Relaxed structures: ZnGeO3

Films of ZnGeO3 with (11-20) faces were cut to different thicknesses. Each has the bulk's composition, and bare surfaces. Indices refer to the conventional cell of the ordered crystal (R-3). The in-plane lattice was held at the bulk's, and all atoms relaxed.

The (11-20) surface of ZnGeO3 (R-3), 10.0 Å film, relaxed in PBEsol:
40
Lattice="7.3716 0.0001 0 -0.6384 5.3959 0 0 0 22.4291" pbc="T T F"
O 5.272 2.442 6.399
O 0.209 4.966 6.672
O 2.858 1.075 6.872
Zn 6.214 3.795 7.248
Ge 4.565 1.29 7.505
Zn 0.698 1.386 7.542
Ge 1.81 4.799 7.55
O 3.664 4.775 7.866
O 1.381 3.095 8.265
O 6.319 0.966 8.351
O 1.788 0.03 9.178
O 4.2 2.053 9.173
O 6.281 3.59 9.309
Zn 4.197 4.135 9.695
Ge 5.966 1.776 9.978
Ge 0.657 3.797 9.974
Zn 2.575 1.558 10.145
O 0.385 1.983 10.539
O 2.449 3.574 10.735
O 5.492 0.183 10.847
O 5.246 2.515 11.582
O 0.279 4.519 11.695
O 2.982 0.715 11.89
Zn 0.792 1.14 12.284
Ge 4.772 0.922 12.451
Ge 2.072 4.297 12.455
Zn 5.903 3.959 12.734
O 3.819 4.504 13.12
O 6.538 0.645 13.256
O 1.579 2.668 13.251
O 4.42 1.732 14.078
O 1.347 4.998 14.164
O 6.436 3.319 14.563
Zn 2.668 1.312 14.887
Ge 6.173 1.409 14.924
Ge 0.919 3.295 14.88
Zn 3.886 4.299 15.182
O 0.509 1.623 15.557
O 2.519 3.128 15.757
O 5.466 0.256 16.03
